Crystal record: Ag2Au6GeSb (C2)

This crystal was modelled from AgAu3Sn (C2/c) by replacing Sn by Sb, then replacing 50% of the Sb by In in an ordered pattern, then replacing In by Ge.

Method
The geometry is from PBEsol (our DFT code, 420 eV cutoff) under symmetry constraints. Values from the hybrid HSE06 (our DFT code), the machine-learned potential PET-OMAD-S and r2SCAN (VASP) follow a separate relaxation.

Computing times, on virtual CPUs of a shared AMD EPYC server
Method | k-points | One run
PBEsol (our DFT code) | 7×7×6 | 2 min on 1 CPU
OFR2 (VASP) | 7×7×6 | not given
r2SCAN (VASP) | 7×7×6 | not given
HSE06 (our DFT code) | 7×7×6 | 2.3 min on 12 CPUs
HISS (our DFT code) | 7×7×6 | 2.2 min on 12 CPUs
PET-OMAD-S | n/a | under 1 s on 1 CPU
One run is the wall time to compute the 10-atom cell from scratch, at fixed geometry with those k-points, plus any analysis of its bands, orbitals and charges, which differs between methods.

HSE06 tends to make a metal's bands too wide and its moments too large, so a GGA is often nearer to measurement. The density of states is a broadened average over interpolated bands, and can be 20% or more from the value at the Fermi level itself.

Structure
data_Ag2Au6GeSb
_symmetry_space_group_name_H-M 'C2'
_symmetry_Int_Tables_number 5
_cell_length_a 5.012
_cell_length_b 14.737
_cell_length_c 5.03
_cell_angle_alpha 90
_cell_angle_beta 107.49
_cell_angle_gamma 90
loop_
_atom_site_label
_atom_site_fract_x
_atom_site_fract_y
_atom_site_fract_z
Ag1 0 0.1479 0.5
Ag2 0 0.8533 0
Ge1 0 0.3549 0.5
Sb1 0 0.6491 0
Au1 0 0.547 0.5
Au2 0 0.4456 0
Au3 0 0.7537 0.5
Au4 0 0.2517 0
Au5 0 0.9491 0.5
Au6 0 0.0477 0

Stability
At 0 K, PET-OMAD-S finds no imaginary vibration in a supercell of 80 atoms.

Properties
Property | PBEsol | HSE06 | PET-OMAD-S | r2SCAN
Formation energy (eV/atom) | 0.010 | 0.037 | 0.021 | 0.058
Volume per atom (Å³) | 17.72 | 18.34 | 17.73 | 18.37
Bulk modulus (GPa) | n/a | n/a | 123 | n/a
Density of states at E_F (states/eV per atom) | 0.26 | 0.22 | n/a | 0.25

It has no band gap in PBEsol. It has none in HSE06 or HISS either.